Crystal record: Hf2WTiO8 (Imm2)

The starting structure is that of TiO2 (P4_2/mnm), with 1/2 of the Ti replaced by Hf and 1/4 of the Ti replaced by W in one ordered arrangement.

Our DFT code relaxed the cell in r2SCAN, with our DFT code's soft PAW datasets, plane waves to 500 eV, Gaussian smearing of 0.1 eV. That geometry also served for the hybrid HSE06 (our DFT code). A copy was also relaxed with PBEsol (our DFT code).

Computing times, on virtual CPUs of a shared AMD EPYC server
Method | k-points | One run
r2SCAN (our DFT code) | 6×6×6 | 65 s on 2 CPUs
r2SCAN (VASP) | 6×6×6 | not given
PBEsol (our DFT code) | 6×6×6 | 1.8 min on 1 CPU
MS1 (VASP) | 6×6×6 | not given
r2SCAN (our DFT code, second run) | 6×6×6 | 1.8 min on 1 CPU
HSE06 (our DFT code) | 6×6×6 | 2.3 min on 8 CPUs
One run is the wall time to compute the 12-atom cell from scratch, at fixed geometry with those k-points, plus any analysis of its bands, orbitals and charges, which differs between methods.

r2SCAN tends to overstate a metal's moments. HSE06 tends to make a metal's bands too wide and its moments too large, so a GGA is often nearer to measurement. The density of states is a broadened average over interpolated bands, and can be 20% or more from the value at the Fermi level itself. The spins were started parallel, and another order may lie lower.

The crystal is orthorhombic (Imm2). Its primitive cell in extended XYZ format, in Å:
12
Lattice="-3.3371 3.3754 3.1298 3.3371 -3.3754 3.1298 3.3371 3.3754 -3.1298" pbc="T T T"
O 1.286 3.375 1.622
O 3.337 2.024 -0.061
O 0 1.352 3.069
O -1.286 3.375 1.622
O 4.683 0 1.503
O 0 5.438 0.033
O 0 1.313 0.033
O 1.991 0 1.503
Ti 3.337 0 0.01
Hf 0 0 4.685
Hf 0 3.375 0.042
W 0 0 1.588

At 0 K, PBEsol finds no imaginary vibration at the zone centre, though the machine-learned potential PET-OMat-S finds it unstable, with imaginary vibration at the zone centre (down to 321i cm⁻¹).

Formation energy (eV/atom): r2SCAN gives −3.152, PBEsol gives −2.943
Spin moment per atom (μB): r2SCAN gives 0.17, HSE06 gives 0.17, PBEsol gives 0.17
Volume per atom (Å³): r2SCAN gives 11.75, PBEsol gives 11.66
Bulk modulus (GPa): PBEsol gives 229
Density of states within 0.4 eV of E_F (states/eV per atom): r2SCAN gives 0.22, HSE06 gives 0.07, PBEsol gives 0.36

It has no band gap in r2SCAN, and the states at the Fermi level are mainly W d and Ti d. It has none in HSE06 either. In VASP, r2SCAN converged to another spin state.